Crystal record: Rh2CuZn3 (Cmmm)

This crystal was modelled from Rh2AgZn3 (Cmmm) by replacing Ag by Cu.

The geometry is from r2SCAN (our DFT code, 500 eV cutoff) under symmetry constraints. Single-point runs followed with RPA@r2SCAN (VASP). Values from the hybrid HSE06 (our DFT code) and PBEsol (our DFT code) follow a separate relaxation.

Computing times, on virtual CPUs of a shared AMD EPYC server
Method | k-points | One run
r2SCAN (our DFT code) | 10×10×13 | 85 s on 1 CPU
PBEsol (our DFT code) | 10×10×13 | 60 s on 1 CPU
revTPSS (VASP) | 10×10×13 | not given
HSE06 (our DFT code) | 8×8×11 | 55 s on 8 CPUs
RPA@r2SCAN (VASP) | n/a | not given
One run is the wall time to compute the 6-atom cell from scratch, at fixed geometry with those k-points, plus any analysis of its bands, orbitals and charges, which differs between methods. The RPA's time for a cell covers about twenty starts of its program, on the primitive cell and several k-meshes, which count as one run.

The RPA's numerical error is about 5 meV per atom in a crystal with a clear gap and 15 in one without, or at times three times that, so it doesn't resolve smaller differences. HSE06 tends to make a metal's bands too wide and its moments too large, so a GGA is often nearer to measurement. The density of states is a broadened average over interpolated bands, and can be 20% or more from the value at the Fermi level itself.

The crystal is orthorhombic, Cmmm (No. 65), with a = 4.092 Å, b = 12.323 Å, c = 3.108 Å. Its sites are Zn 2c (0, 1/2, 1/2), 4j (0, 0.1690, 1/2); Rh 4i (0, 0.3398, 0); Cu 2a (0, 0, 0).

Formation energy (eV/atom): r2SCAN gives −0.395, HSE06 gives −0.489, PBEsol gives −0.347, RPA@r2SCAN gives −0.400
Volume per atom (Å³): r2SCAN gives 13.06, HSE06 gives 13.30, PBEsol gives 12.90
Bulk modulus (GPa): PBEsol gives 177
Density of states at E_F (states/eV per atom): r2SCAN gives 0.17, HSE06 gives 0.12, PBEsol gives 0.19
Shear modulus (GPa): PBEsol gives 71
Debye temperature from elasticity (K): PBEsol gives 379
Highest phonon at Γ (cm⁻¹): r2SCAN gives 256, HSE06 gives 251, PBEsol gives 258

It has no band gap in r2SCAN. It has none in HSE06 either. The machine-learned potential SevenNet-l3i5 disagrees on the shear modulus, giving 40 GPa.

At 0 K, r2SCAN finds no imaginary vibration at the zone centre.